Tetragonal Mg6SiAl from first principles

Mg6SiAl was modelled from Mg6GaAl (P4/mmm) by replacing Ga by Si.

Method
The geometry is from r2SCAN (our DFT code, 500 eV cutoff) under symmetry constraints. Values from PBEsol (our DFT code) and the machine-learned potential PET-MAD-S 1.6 follow a separate relaxation.

Computing times, on virtual CPUs of a shared Intel Xeon server
Method | k-points | One run
r2SCAN (our DFT code) | 9×9×5 | 52 s on 1 CPU
PBEsol (our DFT code) | 9×9×5 | 28 s on 1 CPU
r2SCAN+SOC (our DFT code) | 9×9×5 | 83 s on 1 CPU
mBEEF (VASP) | 9×9×5 | not given
M06-SX (VASP) | 8×8×4 | not given
HSE06 (our DFT code) | 7×7×4 | 55 s on 4 CPUs
PET-MAD-S 1.6 | n/a | under 1 s on 1 CPU
One run is the wall time to compute the 8-atom cell from scratch, at fixed geometry with those k-points, plus any analysis of its bands, orbitals and charges, which differs between methods. M06-SX (VASP) takes its exact exchange from every second k-point along each axis.

The resistivity is only the part that phonons cause in a perfect, ordered crystal, by the Boltzmann equation with harmonic phonons and no thermal expansion. In tests, half of 74 compounds measured 1.1 to 2 times r2SCAN's value, or 1.2 to 2.1 times PBEsol's, in part from their defects. A quarter measured more, carbides often several times as much, and a few about a third less than was computed. The mean over directions is the inverse of the mean conductivity, and is near a polycrystal's value.

Structure
The crystal is tetragonal (P4/mmm). Its primitive cell in POSCAR format:
Mg6SiAl
1.0
4.2857 0 0
0 4.2857 0
0 0 8.6537
Mg Al Si
6 1 1
Direct
0 0 0
0 0 0.5
0 0.5 0.245
0 0.5 0.755
0.5 0 0.245
0.5 0 0.755
0.5 0.5 0.5
0.5 0.5 0

Stability
At 0 K, r2SCAN finds no imaginary vibration in a supercell of 144 atoms. In r2SCAN it is unstable against its elements.

Properties
Property | Method and value
Formation energy (eV/atom) | r2SCAN gives 0.021, PBEsol gives 0.004, PET-MAD-S 1.6 gives 0.010
Volume per atom (Å³) | r2SCAN gives 19.87, PBEsol gives 19.82, PET-MAD-S 1.6 gives 19.86
Resistivity from phonons at 300 K (mean over directions), in μΩ cm | r2SCAN gives 9.39, PBEsol gives 8.95
Bulk modulus (GPa) | PBEsol gives 49, PET-MAD-S 1.6 gives 49

It has no band gap in r2SCAN. It has none in M06-SX or HSE06 either.